Crystal record: SrPdCdCu (F-43m)

This crystal was derived from EuPdCdZn (F-43m; itself made from EuAg2Cd by substitution) by replacing Zn by Cu, then replacing Eu by Sr.

VASP relaxed the cell in PBEsol, with PBE PAW potentials (Cu, Sr_sv, Pd, Cd), a 520 eV cutoff, Gaussian smearing of 0.1 eV. A copy was also relaxed with the machine-learned potential SevenNet-0.

Computing times, on virtual CPUs of a shared server
Method | k-points | One run
PBEsol (VASP) | 10×10×10 | 49 s on 1 CPU
SevenNet-0 | n/a | under 1 s on 1 CPU
One run is the wall time to compute the 4-atom cell from scratch, at fixed geometry with those k-points, plus any analysis of its bands, orbitals and charges, which differs between methods.

A machine-learned potential finds that this structure, once disturbed, distorts and gains at least 155 meV per atom. The density of states is a broadened average over interpolated bands, and can be 20% or more from the value at the Fermi level itself. The Fermi velocity is from interpolated bands, which at times puts it 10 to 20% too low.

The crystal is cubic (F-43m). Its primitive cell in extended XYZ format, in Å:
4
Lattice="0 3.4305 3.4305 3.4305 0 3.4305 3.4305 3.4305 0" pbc="T T T"
Cu 1.715 1.715 1.715
Pd 5.146 5.146 5.146
Cd 3.43 3.43 3.43
Sr 0 0 0

Property | PBEsol | SevenNet-0
Formation energy (eV/atom) | −0.127 | −0.236
Volume per atom (Å³) | 20.19 | 21.44
Density of states at E_F (states/eV per atom) | 0.38 | n/a
Mean Fermi velocity (10⁵ m/s) | 8.5 | n/a

It has no band gap in PBEsol.

At 0 K, SevenNet-0 finds it unstable against strain.